Relaxed structures from a DFT study of interstitial Ti in InN (P63mc)

They can include metastable forms and reference structures, such as a clean host or a free molecule. Learned potentials proposed many of the starting structures, and made any amorphous part.

A periodic cell (In36N36Ti, charge +4), relaxed in r2SCAN:
73
Lattice="10.6423 0 0 5.3212 9.2165 0 0 0 11.4437" pbc="T T T"
Ti 10.611 -0.001 1.323
N 10.637 1.803 2.047
N 6.869 8.321 2.042
N 3.572 2.061 2.14
N 7.067 2.064 2.142
N 5.324 5.085 2.141
N 8.855 5.114 2.147
N 12.43 5.108 2.144
N 10.639 8.208 2.143
N 14.387 8.309 2.054
In 10.64 4.102 2.828
In 8.869 7.167 2.822
In 12.4 7.16 2.831
In 5.319 1.042 2.871
In 3.562 4.085 2.871
In 7.082 4.087 2.875
In 1.934 1.119 3.03
In 8.693 1.124 3.046
In 5.319 6.97 3.038
N 5.33 1.048 5.02
N 3.571 4.09 5.021
N 7.087 4.087 5.027
N 10.647 4.067 4.968
N 8.841 7.191 4.962
N 12.448 7.188 4.969
N 1.784 1.031 5.117
N 8.869 1.029 5.127
N 5.325 7.16 5.122
In 8.864 5.122 5.646
In 12.433 5.116 5.644
In 10.645 8.21 5.644
In 3.585 2.068 5.777
In 7.072 2.068 5.79
In 10.649 2.068 5.783
In 5.329 5.086 5.784
In 7.111 8.19 5.78
In 14.183 8.187 5.784
N 8.858 5.112 7.808
N 12.432 5.107 7.804
N 10.64 8.206 7.804
N 3.557 2.047 7.931
N 7.105 2.042 7.945
N 5.327 5.113 7.938
N 7.106 8.185 7.949
N 10.647 2.059 7.953
N 14.181 8.18 7.956
In 10.644 4.154 8.479
In 8.919 7.138 8.48
In 12.361 7.135 8.473
In 1.792 1.029 8.561
In 5.327 1.007 8.574
In 8.872 1.021 8.578
In 3.538 4.101 8.574
In 7.113 4.099 8.575
In 5.326 7.154 8.568
N 5.343 1.026 10.744
N 3.56 4.1 10.743
N 7.109 4.09 10.745
N 10.648 4.223 10.666
N 8.973 7.109 10.667
N 12.312 7.105 10.659
N 1.741 1 10.801
N 8.965 0.975 10.838
N 5.33 7.239 10.818
In 14.03 8.084 11.145
In 10.673 2.24 11.154
In 7.261 8.113 11.159
In 7.117 2.045 11.427
In 3.572 2.054 11.423
In 5.337 5.115 11.424
In 8.855 5.111 11.428
In 12.446 5.108 11.423
In 10.646 8.218 11.421

A periodic cell (In36N36Ti, charge +4), relaxed in r2SCAN:
73
Lattice="10.6423 0 0 5.3212 9.2165 0 0 0 11.4437" pbc="T T T"
In 7.248 1.938 0.281
In 5.306 5.299 0.286
N 3.564 2.049 2.114
N 10.659 2.037 2.109
N 12.461 5.118 2.062
N 7.104 8.197 2.114
N 10.672 8.217 2.059
N 14.219 8.198 2.114
N 8.902 5.13 2.183
N 7.125 2.014 2.419
N 5.317 5.149 2.421
In 10.696 4.078 2.75
In 1.784 1.021 2.802
In 7.144 4.114 2.823
In 8.891 7.209 2.752
In 12.443 7.175 2.755
In 5.275 0.99 2.851
In 8.967 0.979 2.89
In 3.504 4.061 2.853
In 5.34 7.262 2.893
N 10.696 4.048 4.921
N 8.866 7.224 4.923
N 12.44 7.173 4.934
N 1.766 1.009 4.973
N 5.269 0.99 5.024
N 3.5 4.055 5.025
N 8.918 0.992 5.054
N 5.326 7.215 5.056
N 7.123 4.106 5.305
In 7.089 1.893 5.496
In 5.189 5.182 5.504
In 9.065 5.224 5.494
In 12.392 5.147 5.628
In 10.662 8.147 5.632
In 3.506 2.016 5.687
In 10.674 2.042 5.705
In 7.115 8.209 5.705
In 14.178 8.178 5.737
Ti 7.181 4.135 7.298
N 8.777 5.055 7.748
N 12.314 5.145 7.802
N 10.623 8.08 7.804
N 3.526 2.024 7.86
N 10.619 2.038 7.865
N 7.038 2.252 7.864
N 5.471 4.953 7.868
N 7.085 8.16 7.864
N 14.19 8.183 7.899
In 5.246 0.863 8.4
In 3.371 4.094 8.398
In 10.578 4.067 8.546
In 8.821 7.112 8.548
In 1.733 0.989 8.563
In 8.85 1.046 8.572
In 5.338 7.128 8.576
In 12.419 7.161 8.562
In 5.893 3.4 9.611
N 5.43 1.216 10.603
N 3.767 4.088 10.602
N 1.803 1.032 10.712
N 8.893 1.042 10.726
N 10.673 4.114 10.697
N 5.356 7.169 10.731
N 8.907 7.175 10.699
N 12.458 7.186 10.709
N 7.048 4.062 11.211
In 12.474 5.127 11.346
In 10.682 8.23 11.345
In 3.543 2.041 11.411
In 10.679 2.058 11.395
In 8.903 5.133 11.429
In 7.129 8.209 11.4
In 14.233 8.211 11.392

A periodic cell (In70N70Ti, charge +4), relaxed in r2SCAN:
141
Lattice="10.6423 6.1444 -5.7219 3.5474 12.2887 5.7219 12.4161 -3.0722 5.7219" pbc="T T T"
N 8.851 5.112 -3.496
N 12.407 5.098 -3.54
N 10.618 8.198 -3.54
In 12.385 7.152 -2.881
In 7.079 4.089 -2.815
In 10.64 4.081 -2.848
In 8.853 7.177 -2.848
N 10.632 4.099 -0.675
N 14.167 4.057 -0.717
N 17.761 4.068 -0.709
N 15.91 7.114 -0.693
N 8.864 7.16 -0.675
N 12.392 7.156 -0.711
N 10.596 10.242 -0.717
N 14.114 10.223 -0.693
N 12.402 13.349 -0.709
N 1.778 1.027 -0.645
N 7.084 4.091 -0.629
N 21.276 4.08 -0.622
N 14.17 16.387 -0.622
N 17.76 10.255 -0.395
In 17.719 8.023 -0.173
In 15.805 11.336 -0.171
In 15.956 5.027 -0.073
In 12.329 11.306 -0.073
In 7.099 2.041 0.047
In 14.202 2.035 0.012
In 3.549 2.05 0.012
In 10.643 2.066 -0.002
In 5.316 5.13 0.046
In 8.867 5.121 0.012
In 12.418 5.114 -0.028
In 19.507 5.086 0.044
In 7.109 8.186 -0.002
In 10.637 8.2 -0.028
In 14.144 8.167 -0.048
In 8.862 11.284 0.012
In 14.157 14.353 0.044
Ti 17.822 10.29 1.603
N 15.979 5.016 2.105
N 12.439 5.126 2.144
N 10.658 8.212 2.144
N 14.192 8.195 2.137
N 19.417 11.212 2.052
N 12.331 11.333 2.105
N 5.327 -1.06 2.188
N 3.53 2.039 2.187
N 10.653 2.031 2.167
N 14.187 2.017 2.18
N 17.734 2.031 2.178
N 1.745 5.145 2.188
N 8.869 5.123 2.226
N 19.474 5.174 2.209
N 7.084 8.213 2.167
N 21.225 8.212 2.177
N 17.676 8.408 2.173
N 16.118 11.107 2.172
N 8.839 11.281 2.18
N 10.624 14.346 2.178
N 14.216 14.281 2.209
N 17.723 14.279 2.177
N 7.095 2.041 2.265
N 5.313 5.127 2.264
In 15.885 6.997 2.699
In 13.999 10.26 2.698
In 5.281 0.987 2.831
In 8.903 0.979 2.83
In 3.494 4.082 2.831
In 7.1 4.101 2.839
In 10.677 4.081 2.806
In 14.175 4.057 2.845
In 5.298 7.223 2.829
In 8.871 7.209 2.805
In 12.393 7.157 2.847
In 23.019 7.175 2.837
In 10.598 10.25 2.845
In 17.722 16.35 2.837
In 15.968 1.017 2.898
In 17.758 4.054 2.883
In 19.475 7.216 2.899
In 21.255 10.242 2.863
In 8.863 13.323 2.898
In 15.985 13.261 2.899
In 19.496 13.289 2.863
In 12.388 13.354 2.883
In 12.415 1.065 2.961
In 7.128 10.222 2.96
In 16.497 9.527 3.881
N 16.038 7.351 4.897
N 14.385 10.216 4.897
N 8.898 0.987 5.02
N 10.721 4.069 4.979
N 14.231 4.135 5.01
N 5.303 7.214 5.019
N 12.428 7.176 5.013
N 19.508 7.172 5.049
N 8.883 7.251 4.979
N 10.695 10.258 5.01
N 21.254 10.252 5.017
N 15.964 13.31 5.049
N 19.505 13.282 5.017
N 23.057 13.313 5.03
N 15.97 1.038 5.073
N 12.425 1.052 5.107
N 17.735 4.109 5.053
N 7.123 10.235 5.107
N 8.884 13.313 5.073
N 12.425 13.306 5.053
In 9.088 5.248 5.544
N 17.66 10.197 5.455
In 12.418 -1.022 5.735
In 10.64 2.05 5.744
In 14.207 2.081 5.745
In 12.462 5.129 5.717
In 15.983 5.175 5.687
In 7.094 8.191 5.744
In 10.671 8.23 5.717
In 14.172 8.184 5.744
In 5.323 11.267 5.735
In 8.905 11.265 5.745
In 12.472 11.255 5.687
In 23.033 11.278 5.728
In 21.282 14.31 5.728
In 19.502 11.26 5.755
In 24.808 14.325 5.785
In 17.852 8.079 6.009
In 15.921 11.423 6.01
N 12.372 5.122 7.877
N 15.938 5.163 7.85
N 10.62 8.156 7.877
N 14.18 8.189 7.89
N 12.439 11.223 7.85
N 19.509 11.265 7.928
N 17.73 8.151 8.101
N 15.922 11.283 8.101
In 14.167 4.125 8.568
In 12.399 7.16 8.592
In 10.655 10.209 8.568
In 17.747 10.248 8.635
In 15.914 7.161 8.675
In 14.157 10.204 8.675

A periodic cell (In36N36Ti, charge +4), relaxed in HSE06:
73
Lattice="10.6423 0 0 5.3212 9.2165 0 0 0 11.4437" pbc="T T T"
In 7.245 1.94 0.27
In 5.309 5.293 0.27
N 3.561 2.047 2.115
N 10.66 2.037 2.112
N 12.457 5.119 2.062
N 7.104 8.199 2.115
N 10.67 8.214 2.061
N 14.214 8.196 2.121
N 8.898 5.128 2.18
N 7.127 2.015 2.401
N 5.316 5.149 2.401
In 1.784 1.021 2.811
In 5.279 0.991 2.843
In 3.506 4.062 2.845
In 7.138 4.112 2.806
In 10.693 4.079 2.752
In 8.888 7.207 2.754
In 12.438 7.173 2.768
In 8.963 0.98 2.886
In 5.34 7.257 2.887
N 10.696 4.055 4.924
N 8.869 7.224 4.926
N 12.439 7.173 4.949
N 1.764 1.009 4.981
N 5.277 0.992 5.016
N 8.913 0.994 5.05
N 3.505 4.06 5.017
N 5.325 7.209 5.05
N 7.123 4.103 5.32
In 7.089 1.895 5.51
In 5.193 5.179 5.514
In 9.063 5.225 5.493
In 12.396 5.143 5.636
In 10.661 8.151 5.638
In 3.509 2.017 5.678
In 10.67 2.045 5.705
In 7.113 8.205 5.705
In 14.182 8.18 5.74
Ti 7.185 4.136 7.304
N 8.772 5.054 7.739
N 3.525 2.025 7.848
N 12.328 5.14 7.81
N 10.626 8.092 7.811
N 10.616 2.038 7.866
N 7.033 2.269 7.881
N 5.487 4.94 7.882
N 7.081 8.157 7.866
N 14.199 8.188 7.903
In 5.237 0.87 8.408
In 3.378 4.085 8.407
In 10.578 4.071 8.536
In 8.823 7.112 8.538
In 1.736 0.991 8.555
In 8.847 1.051 8.576
In 5.34 7.121 8.579
In 12.424 7.163 8.554
In 5.883 3.394 9.617
N 5.428 1.212 10.604
N 3.764 4.085 10.606
N 1.808 1.036 10.706
N 8.895 1.04 10.733
N 10.67 4.112 10.689
N 5.355 7.172 10.736
N 8.903 7.175 10.691
N 12.457 7.185 10.703
N 7.051 4.063 11.195
In 12.464 5.13 11.349
In 10.681 8.219 11.348
In 3.55 2.043 11.412
In 10.683 2.058 11.399
In 8.903 5.134 11.424
In 7.13 8.214 11.401
In 14.229 8.208 11.4

A periodic cell (In36N36Ti, charge +3, net moment 1 μB), relaxed in HSE06:
73
Lattice="10.6423 0 0 5.3212 9.2165 0 0 0 11.4437" pbc="T T T"
Ti 5.322 9.21 1.566
N 10.646 1.858 2.092
N 3.584 2.067 2.135
N 7.064 2.067 2.136
N 5.325 5.075 2.136
N 8.865 5.113 2.14
N 12.424 5.112 2.139
N 10.644 8.197 2.138
N 6.939 8.282 2.099
N 14.35 8.28 2.095
In 10.644 4.099 2.822
In 8.873 7.164 2.817
In 12.412 7.163 2.818
In 5.323 1.028 2.852
In 3.554 4.091 2.856
In 7.094 4.091 2.857
In 1.966 1.133 3.051
In 8.679 1.133 3.053
In 5.323 6.939 3.057
N 5.328 1.035 5.005
N 3.562 4.096 5.009
N 7.095 4.095 5.011
N 10.649 4.078 4.968
N 8.855 7.182 4.964
N 12.442 7.182 4.965
N 1.797 1.036 5.128
N 8.856 1.036 5.13
N 5.328 7.149 5.132
In 8.871 5.122 5.667
In 12.428 5.121 5.667
In 10.649 8.201 5.664
In 3.598 2.076 5.771
In 7.058 2.076 5.774
In 10.649 2.074 5.76
In 5.328 5.072 5.777
In 7.121 8.184 5.764
In 14.177 8.184 5.764
N 8.862 5.112 7.829
N 12.425 5.111 7.828
N 10.642 8.2 7.825
N 3.564 2.055 7.91
N 7.081 2.055 7.913
N 10.643 2.058 7.917
N 5.323 5.1 7.916
N 7.106 8.184 7.92
N 14.18 8.183 7.921
In 1.792 1.033 8.53
In 8.853 1.032 8.532
In 10.643 4.134 8.511
In 5.322 7.147 8.535
In 8.907 7.144 8.508
In 12.379 7.144 8.506
In 5.322 1.01 8.579
In 3.538 4.099 8.58
In 7.106 4.099 8.582
N 1.784 1.027 10.731
N 5.33 1.024 10.744
N 8.878 1.024 10.734
N 3.555 4.1 10.746
N 7.104 4.099 10.748
N 10.649 4.164 10.694
N 8.933 7.136 10.691
N 12.363 7.136 10.689
N 5.329 7.176 10.738
In 10.653 2.145 11.182
In 7.19 8.149 11.183
In 14.107 8.144 11.177
In 3.563 2.055 11.407
In 7.098 2.053 11.407
In 5.329 5.119 11.408
In 8.864 5.116 11.415
In 12.436 5.115 11.412
In 10.649 8.209 11.411

A periodic cell (In36N36Ti, charge +4), relaxed in DD-RSH-CAM:
73
Lattice="10.6423 0 0 5.3212 9.2165 0 0 0 11.4437" pbc="T T T"
In 7.244 1.939 0.273
In 5.308 5.294 0.274
N 3.561 2.046 2.114
N 10.66 2.036 2.111
N 12.457 5.119 2.062
N 7.103 8.2 2.114
N 10.67 8.214 2.061
N 14.214 8.195 2.121
N 8.897 5.128 2.181
N 7.127 2.014 2.406
N 5.316 5.15 2.406
In 1.784 1.021 2.81
In 5.279 0.991 2.844
In 3.505 4.062 2.845
In 7.138 4.111 2.809
In 10.693 4.079 2.751
In 8.888 7.207 2.753
In 12.438 7.173 2.768
In 8.964 0.98 2.886
In 5.339 7.258 2.888
N 10.698 4.054 4.922
N 8.87 7.226 4.924
N 12.44 7.173 4.949
N 1.764 1.009 4.98
N 5.276 0.991 5.016
N 8.916 0.992 5.05
N 3.503 4.06 5.017
N 5.325 7.211 5.05
N 7.124 4.104 5.329
In 7.089 1.894 5.509
In 5.192 5.179 5.513
In 9.065 5.226 5.491
In 12.396 5.143 5.636
In 10.66 8.151 5.638
In 3.51 2.017 5.677
In 10.67 2.046 5.705
In 7.114 8.205 5.705
In 14.183 8.18 5.741
Ti 7.185 4.136 7.305
N 8.768 5.052 7.735
N 3.526 2.025 7.847
N 12.325 5.141 7.809
N 10.625 8.089 7.811
N 10.616 2.038 7.866
N 7.032 2.276 7.88
N 5.493 4.936 7.881
N 7.081 8.157 7.866
N 14.2 8.189 7.905
In 5.239 0.87 8.404
In 3.38 4.087 8.404
In 10.574 4.071 8.534
In 8.821 7.109 8.537
In 1.737 0.992 8.553
In 8.845 1.055 8.575
In 5.342 7.118 8.578
In 12.424 7.163 8.554
In 5.883 3.394 9.623
N 5.43 1.213 10.602
N 3.765 4.086 10.603
N 1.808 1.036 10.706
N 8.895 1.04 10.733
N 10.669 4.113 10.689
N 5.355 7.172 10.737
N 8.903 7.173 10.691
N 12.456 7.185 10.704
N 7.048 4.061 11.204
In 12.464 5.129 11.347
In 10.68 8.22 11.346
In 3.552 2.044 11.41
In 10.683 2.058 11.397
In 8.901 5.133 11.425
In 7.13 8.214 11.4
In 14.228 8.209 11.399

A periodic cell (In36N36Ti, charge +3, net moment 1 μB), relaxed in DD-RSH-CAM:
73
Lattice="10.6423 0 0 5.3212 9.2165 0 0 0 11.4437" pbc="T T T"
Ti 15.942 9.198 1.379
N 10.641 1.767 2.041
N 3.576 2.062 2.147
N 7.066 2.066 2.15
N 5.325 5.083 2.15
N 8.862 5.11 2.142
N 12.425 5.109 2.141
N 10.643 8.201 2.14
N 6.859 8.325 2.05
N 14.409 8.316 2.061
In 10.642 4.108 2.83
In 8.886 7.153 2.829
In 12.395 7.152 2.834
In 5.321 1.033 2.867
In 3.558 4.087 2.867
In 7.087 4.089 2.872
In 1.938 1.115 3.025
In 8.696 1.122 3.04
In 5.324 6.966 3.039
N 5.33 1.039 5.019
N 3.567 4.093 5.019
N 7.09 4.091 5.025
N 10.648 4.069 4.968
N 8.85 7.182 4.966
N 12.443 7.181 4.971
N 1.789 1.031 5.112
N 8.863 1.03 5.122
N 5.326 7.156 5.121
In 8.866 5.116 5.666
In 12.433 5.113 5.663
In 10.647 8.208 5.663
In 3.588 2.07 5.77
In 7.068 2.07 5.781
In 10.65 2.065 5.769
In 5.328 5.083 5.782
In 7.115 8.187 5.766
In 14.182 8.185 5.771
N 8.858 5.111 7.824
N 12.432 5.107 7.821
N 10.642 8.208 7.821
N 7.096 2.049 7.933
N 3.561 2.053 7.921
N 10.646 2.056 7.937
N 5.326 5.117 7.934
N 7.107 8.186 7.933
N 14.181 8.184 7.942
In 1.793 1.03 8.547
In 10.644 4.146 8.483
In 8.915 7.14 8.485
In 12.368 7.137 8.479
In 5.325 1.014 8.582
In 8.864 1.027 8.559
In 3.543 4.101 8.582
In 7.106 4.1 8.584
In 5.326 7.16 8.559
N 10.647 4.204 10.671
N 8.966 7.115 10.67
N 12.319 7.111 10.664
N 1.747 1.005 10.781
N 5.336 1.029 10.752
N 8.941 0.987 10.812
N 3.561 4.106 10.752
N 7.102 4.101 10.754
N 5.328 7.252 10.812
In 10.665 2.214 11.149
In 14.037 8.103 11.142
In 7.255 8.125 11.158
In 3.565 2.058 11.425
In 7.109 2.053 11.429
In 5.333 5.131 11.43
In 8.86 5.113 11.42
In 12.439 5.109 11.417
In 10.646 8.216 11.416

A periodic cell (In36N36Ti, charge +3, net moment 1 μB), relaxed in DD-RSH-CAM:
73
Lattice="10.6423 0 0 5.3212 9.2165 0 0 0 11.4437" pbc="T T T"
Ti 5.322 9.21 1.566
N 10.646 1.858 2.092
N 3.584 2.067 2.135
N 7.064 2.067 2.136
N 5.325 5.075 2.136
N 8.865 5.113 2.14
N 12.424 5.112 2.139
N 10.644 8.197 2.138
N 6.939 8.282 2.099
N 14.35 8.28 2.095
In 10.644 4.099 2.822
In 8.873 7.164 2.817
In 12.412 7.163 2.818
In 5.323 1.028 2.852
In 3.554 4.091 2.856
In 7.094 4.091 2.857
In 1.966 1.133 3.051
In 8.679 1.133 3.053
In 5.323 6.939 3.057
N 5.328 1.035 5.005
N 3.562 4.096 5.009
N 7.095 4.095 5.011
N 10.649 4.078 4.968
N 8.855 7.182 4.964
N 12.442 7.182 4.965
N 1.797 1.036 5.128
N 8.856 1.036 5.13
N 5.328 7.149 5.132
In 8.871 5.122 5.667
In 12.428 5.121 5.667
In 10.649 8.201 5.664
In 3.598 2.076 5.771
In 7.058 2.076 5.774
In 10.649 2.074 5.76
In 5.328 5.072 5.777
In 7.121 8.184 5.764
In 14.177 8.184 5.764
N 8.862 5.112 7.829
N 12.425 5.111 7.828
N 10.642 8.2 7.825
N 3.564 2.055 7.91
N 7.081 2.055 7.913
N 10.643 2.058 7.917
N 5.323 5.1 7.916
N 7.106 8.184 7.92
N 14.18 8.183 7.921
In 1.792 1.033 8.53
In 8.853 1.032 8.532
In 10.643 4.134 8.511
In 5.322 7.147 8.535
In 8.907 7.144 8.508
In 12.379 7.144 8.506
In 5.322 1.01 8.579
In 3.538 4.099 8.58
In 7.106 4.099 8.582
N 1.784 1.027 10.731
N 5.33 1.024 10.744
N 8.878 1.024 10.734
N 3.555 4.1 10.746
N 7.104 4.099 10.748
N 10.649 4.164 10.694
N 8.933 7.136 10.691
N 12.363 7.136 10.689
N 5.329 7.176 10.738
In 10.653 2.145 11.182
In 7.19 8.149 11.183
In 14.107 8.144 11.177
In 3.563 2.055 11.407
In 7.098 2.053 11.407
In 5.329 5.119 11.408
In 8.864 5.116 11.415
In 12.436 5.115 11.412
In 10.649 8.209 11.411
